Crystal record: PbMg2HgTe4 (P2/m)

This crystal was built from PbSn2HgTe4 (P2/m) by replacing Sn by Mg.

How was it computed?
We optimised the atoms and lattice with plane-wave r2SCAN, keeping the symmetry. For comparison we relaxed it with PBEsol and the machine-learned potential PET-OMat-S.

Computing times, on virtual CPUs of a shared AMD EPYC server
Method | k-points | One run
r2SCAN | 5×8×5 | 2.2 min on 1 CPU
PBEsol | 5×8×5 | 79 s on 1 CPU
HSE06 | 5×8×5 | 48 s on 8 CPUs
PET-OMat-S | n/a | under 1 s on 1 CPU
One run is the wall time to compute the 8-atom cell from scratch, at fixed geometry with those k-points, plus any analysis of its bands, orbitals and charges, which differs between methods.

A machine-learned potential finds that this structure, once disturbed, distorts and gains at least 27 meV per atom.

What does the calculation predict?
Property | Method and value
Formation energy (eV/atom) | r2SCAN gives −0.588, PBEsol gives −0.477, PET-OMat-S gives −0.477
Volume per atom (Å³) | r2SCAN gives 29.43, PBEsol gives 28.25, PET-OMat-S gives 29.98

It has no band gap in r2SCAN.

What is known of its stability?
At 0 K, r2SCAN finds it unstable, with imaginary vibration at the zone centre (down to 54i cm⁻¹).

Where are the atoms?
The crystal is monoclinic (P2/m). Its primitive cell in extended XYZ format, in Å:
8
Lattice="7.522 0 -0.0214 0 4.3407 0 -2.6367 0 7.2173" pbc="T T T"
Mg -1.318 2.17 3.609
Mg 2.443 0 3.598
Te 0.044 0 5.4
Te 4.841 0 1.795
Te 1.104 2.17 2.087
Te 3.781 2.17 5.109
Hg 3.761 2.17 -0.011
Pb 0 0 0

Mg has 6 Te at 2.86 to 3.13 Å; Hg has 6 Te at 3.02 to 3.39 Å.